Relaxed structures: Al2O3

Films of Al2O3 with (100) faces were cut to different thicknesses. Each has the bulk's composition, and bare surfaces. The in-plane lattice was held at the bulk's, and all atoms relaxed.

The (100) surface of Al2O3 (C2/m), 5.7 Å film, relaxed in PBEsol (GPAW):
10
Lattice="2.9304 0 0 0 5.655 0 0 0 16.9702" pbc="T T F"
O 1.465 1.635 6.523
O 1.465 4.071 6.523
Al 0 2.853 6.811
Al 1.465 0.026 7.309
O 0 0.026 8.316
O 0 2.853 8.654
Al 1.465 2.853 9.661
Al 0 0.026 10.159
O 1.465 1.244 10.448
O 1.465 4.463 10.448

The (100) surface of Al2O3 (C2/m), 11.5 Å film, relaxed in PBEsol (GPAW):
20
Lattice="2.9304 0 0 0 5.655 0 0 0 22.6987" pbc="T T F"
O 1.465 1.623 6.54
O 1.465 4.077 6.52
Al 0 2.854 6.785
Al 1.465 0.018 7.358
O 0 0.004 8.378
O 0 2.873 8.616
Al 1.465 2.839 9.597
Al 0 0.077 10.268
O 1.465 1.263 10.385
O 1.465 4.412 10.463
O 0 5.561 12.236
O 0 3.055 12.314
Al 1.465 4.241 12.431
Al 0 1.479 13.102
O 1.465 1.446 14.083
O 1.465 4.314 14.321
Al 0 4.3 15.341
Al 1.465 1.465 15.914
O 0 0.241 16.178
O 0 2.695 16.159

The (100) surface of Al2O3 (C2/m), 17.2 Å film, relaxed in PBEsol (GPAW):
30
Lattice="2.9304 0 0 0 5.655 0 0 0 28.4272" pbc="T T F"
O 1.465 1.623 6.53
O 1.465 4.078 6.506
Al 0 2.854 6.769
Al 1.465 0.017 7.349
O 0 0 8.37
O 0 2.878 8.6
Al 1.465 2.839 9.578
Al 0 0.088 10.263
O 1.465 1.263 10.36
O 1.465 4.405 10.46
O 0 5.571 12.229
O 0 3.037 12.334
Al 1.465 4.233 12.405
Al 0 1.467 13.156
O 1.465 1.421 14.15
O 1.465 4.337 14.277
Al 0 4.291 15.271
Al 1.465 1.525 16.022
O 0 2.721 16.093
O 0 0.187 16.198
O 1.465 1.353 17.967
O 1.465 4.495 18.067
Al 0 0.016 18.164
Al 1.465 2.919 18.849
O 0 2.88 19.827
O 0 0.103 20.057
Al 1.465 0.086 21.078
Al 0 2.904 21.658
O 1.465 1.68 21.921
O 1.465 4.135 21.897

The (100) surface of Al2O3 (C2/m), 22.9 Å film, relaxed in PBEsol (GPAW):
40
Lattice="2.9304 0 0 0 5.655 0 0 0 34.1558" pbc="T T F"
O 1.465 1.623 6.519
O 1.465 4.078 6.495
Al 0 2.855 6.758
Al 1.465 0.018 7.338
O 0 0 8.359
O 0 2.879 8.589
Al 1.465 2.84 9.566
Al 0 0.089 10.253
O 1.465 1.264 10.348
O 1.465 4.406 10.449
O 0 5.572 12.218
O 0 3.036 12.326
Al 1.465 4.233 12.392
Al 0 1.467 13.149
O 1.465 1.418 14.144
O 1.465 4.342 14.263
Al 0 4.291 15.254
Al 1.465 1.537 16.019
O 0 2.723 16.071
O 0 0.182 16.194
O 1.465 1.361 17.961
Al 0 0.006 18.137
O 1.465 4.475 18.085
Al 1.465 2.906 18.901
O 0 2.856 19.893
O 0 0.125 20.012
Al 1.465 0.075 21.006
Al 0 2.964 21.764
O 1.465 4.161 21.83
O 1.465 1.626 21.938
O 0 2.792 23.706
O 0 0.279 23.807
Al 1.465 1.453 23.903
Al 0 4.358 24.589
O 1.465 4.319 25.567
O 1.465 1.543 25.796
Al 0 1.525 26.817
Al 1.465 4.343 27.398
O 0 5.574 27.637
O 0 3.119 27.661
